Relaxed structures: Rh2Cu

In Rh2Cu, one Cu atom in 9 was replaced by Co or Zn. All runs used one cell of 27 atoms, in which the atoms and the lattice relaxed.

Rh2Cu (P-3m1), relaxed in r2SCAN:
{"group": "P-3m1", "cell": {"a": 2.663, "c": 6.418}, "sites": [["Cu", "1a", 0, 0, 0], ["Rh", "2d", "1/3", "2/3", 0.3304]]}

Rh2Cu (P-3m1), relaxed in PBEsol:
{"group": "P-3m1", "cell": {"a": 2.649, "c": 6.389}, "sites": [["Cu", "1a", 0, 0, 0], ["Rh", "2d", "1/3", "2/3", 0.3308]]}

Rh2Cu (P-3m1), relaxed in r2SCAN+rVV10:
{"group": "P-3m1", "cell": {"a": 2.654, "c": 6.392}, "sites": [["Cu", "1a", 0, 0, 0], ["Rh", "2d", "1/3", "2/3", 0.3301]]}

Rh2Cu (P-3m1), relaxed in HSEsol:
{"group": "P-3m1", "cell": {"a": 2.629, "c": 6.395}, "sites": [["Cu", "1a", 0, 0, 0], ["Rh", "2d", "1/3", "2/3", 0.3331]]}

Rh2Cu (P-3m1), relaxed in HSE06:
{"group": "P-3m1", "cell": {"a": 2.652, "c": 6.464}, "sites": [["Cu", "1a", 0, 0, 0], ["Rh", "2d", "1/3", "2/3", 0.3338]]}

Co substituting for Cu in Rh2Cu (P-3m1), 1 in 9, spin-polarized, relaxed in r2SCAN:
{"group": "R-3m", "cell": {"a": 7.994, "c": 19.238}, "sites": [["Co", "3a", 0, 0, 0], ["Cu", "6c", 0, 0, 0.3329], ["Cu", "18f", 0, 0.3346, 0], ["Rh", "18h", 0.1108, 0.2215, 0.5566], ["Rh", "18h", 0.1109, 0.2218, 0.891], ["Rh", "18h", 0.1109, 0.2219, 0.2227]]}

Co substituting for Cu in Rh2Cu (P-3m1), 1 in 9, spin-polarized, relaxed in PBEsol:
{"group": "R-3m", "cell": {"a": 7.948, "c": 19.12}, "sites": [["Co", "3a", 0, 0, 0], ["Cu", "6c", 0, 0, 0.3329], ["Cu", "18f", 0, 0.334, 0], ["Rh", "18h", 0.1105, 0.221, 0.8914], ["Rh", "18h", 0.1108, 0.2216, 0.5564], ["Rh", "18h", 0.111, 0.2219, 0.2225]]}

Co substituting for Cu in Rh2Cu (P-3m1), 1 in 9, spin-polarized, relaxed in r2SCAN+rVV10:
{"group": "R-3m", "cell": {"a": 7.968, "c": 19.16}, "sites": [["Co", "3a", 0, 0, 0], ["Cu", "6c", 0, 0, 0.333], ["Cu", "18f", 0, 0.3346, 0], ["Rh", "18h", 0.1108, 0.2215, 0.5567], ["Rh", "18h", 0.1109, 0.2218, 0.8911], ["Rh", "18h", 0.111, 0.2219, 0.2228]]}

Co substituting for Cu in Rh2Cu (P-3m1), 1 in 9, spin-polarized, relaxed in HSEsol (doubtful):
{"group": "R-3m", "cell": {"a": 8.008, "c": 19.131}, "sites": [["Co", "3a", 0, 0, 0], ["Cu", "6c", 0, 0, 0.3329], ["Cu", "18f", 0, 0.3364, 0], ["Rh", "18h", 0.1108, 0.2216, 0.5557], ["Rh", "18h", 0.1108, 0.5554, 0.5572], ["Rh", "18h", 0.1109, 0.2218, 0.2218]]}

Co substituting for Cu in Rh2Cu (P-3m1), 1 in 9, spin-polarized, relaxed in HSE06 (doubtful):
{"group": "R-3m", "cell": {"a": 8.106, "c": 19.352}, "sites": [["Co", "3a", 0, 0, 0], ["Cu", "6c", 0, 0, 0.3329], ["Cu", "18f", 0, 0.3366, 0], ["Rh", "18h", 0.1107, 0.2214, 0.5553], ["Rh", "18h", 0.1107, 0.2215, 0.2212], ["Rh", "18h", 0.111, 0.222, 0.89]]}

Zn substituting for Cu in Rh2Cu (P-3m1), 1 in 9, relaxed in r2SCAN:
{"group": "R-3m", "cell": {"a": 8.0, "c": 19.277}, "sites": [["Cu", "6c", 0, 0, 0.333], ["Cu", "18f", 0, 0.3361, 0], ["Rh", "18h", 0.1098, 0.5549, 0.5568], ["Rh", "18h", 0.111, 0.2219, 0.2226], ["Rh", "18h", 0.111, 0.222, 0.5566], ["Zn", "3a", 0, 0, 0]]}

Zn substituting for Cu in Rh2Cu (P-3m1), 1 in 9, relaxed in PBEsol:
{"group": "R-3m", "cell": {"a": 7.958, "c": 19.192}, "sites": [["Cu", "6c", 0, 0, 0.3331], ["Cu", "18f", 0, 0.3358, 0], ["Rh", "18h", 0.1098, 0.5549, 0.5565], ["Rh", "18h", 0.111, 0.222, 0.2226], ["Rh", "18h", 0.111, 0.222, 0.5565], ["Zn", "3a", 0, 0, 0]]}

Zn substituting for Cu in Rh2Cu (P-3m1), 1 in 9, relaxed in r2SCAN+rVV10:
{"group": "R-3m", "cell": {"a": 7.974, "c": 19.197}, "sites": [["Cu", "6c", 0, 0, 0.333], ["Cu", "18f", 0, 0.336, 0], ["Rh", "18h", 0.1098, 0.5549, 0.5569], ["Rh", "18h", 0.111, 0.2219, 0.2227], ["Rh", "18h", 0.111, 0.222, 0.5567], ["Zn", "3a", 0, 0, 0]]}

Zn substituting for Cu in Rh2Cu (P-3m1), 1 in 9, relaxed in HSEsol:
{"group": "R-3m", "cell": {"a": 7.898, "c": 19.202}, "sites": [["Cu", "6c", 0, 0, 0.3332], ["Cu", "18f", 0, 0.3357, 0], ["Rh", "18h", 0.11, 0.555, 0.5558], ["Rh", "18h", 0.111, 0.2221, 0.2219], ["Rh", "18h", 0.111, 0.2221, 0.5557], ["Zn", "3a", 0, 0, 0]]}

Zn substituting for Cu in Rh2Cu (P-3m1), 1 in 9, relaxed in HSE06:
{"group": "R-3m", "cell": {"a": 7.967, "c": 19.405}, "sites": [["Cu", "6c", 0, 0, 0.3331], ["Cu", "18f", 0, 0.3357, 0], ["Rh", "18h", 0.1101, 0.5551, 0.5556], ["Rh", "18h", 0.111, 0.222, 0.5554], ["Rh", "18h", 0.111, 0.2221, 0.2216], ["Zn", "3a", 0, 0, 0]]}
